Relaxed structures: NiPS3

Biaxial strain was applied to a sheet of NiPS3 in its plane. Positive strain is tensile. Only the atoms relaxed in the strained cells.

A sheet of NiPS3, relaxed in LDA (doubtful):
10
Lattice="5.6657 -0.0022 0 -2.831 4.9078 0 0 0 16.0283" pbc="T T F"
S 3.658 -0.001 6.581
S 1.004 1.738 6.581
S -1.828 3.169 6.581
P 0 0 6.922
Ni 2.833 1.634 8.014
Ni 0.001 3.271 8.014
P 0 0 9.106
S 2.007 -0.001 9.447
S -1.003 1.739 9.447
S 1.83 3.168 9.447

A sheet of NiPS3, +1.5% biaxial strain in its plane, relaxed in LDA (doubtful):
10
Lattice="5.7509 -0.0022 0 -2.8735 4.9815 0 0 0 16.0283" pbc="T T F"
S 3.727 -0.001 6.601
S 1.013 1.752 6.601
S -1.862 3.229 6.601
P 0 0 6.924
Ni 2.876 1.659 8.014
Ni 0.001 3.32 8.014
P 0 0 9.104
S 2.024 -0.001 9.427
S -1.011 1.753 9.427
S 1.865 3.227 9.427

A sheet of NiPS3, +3% biaxial strain in its plane, relaxed in LDA (doubtful):
10
Lattice="5.8359 -0.0022 0 -2.916 5.0551 0 0 0 16.0283" pbc="T T F"
S 3.796 -0.001 6.62
S 1.021 1.766 6.62
S -1.897 3.288 6.62
P 0 0 6.927
Ni 2.919 1.684 8.014
Ni 0.001 3.369 8.014
P 0 0 9.102
S 2.04 -0.001 9.408
S -1.019 1.767 9.408
S 1.899 3.287 9.408

A sheet of NiPS3, +4.5% biaxial strain in its plane, relaxed in LDA (doubtful):
10
Lattice="5.9209 -0.0023 0 -2.9585 5.1288 0 0 0 16.0283" pbc="T T F"
S 3.865 -0.001 6.637
S 1.029 1.78 6.637
S -1.931 3.348 6.637
P 0 0 6.929
Ni 2.961 1.708 8.014
Ni 0.001 3.418 8.014
P 0 0 9.099
S 2.056 -0.001 9.391
S -1.027 1.781 9.391
S 1.934 3.346 9.391
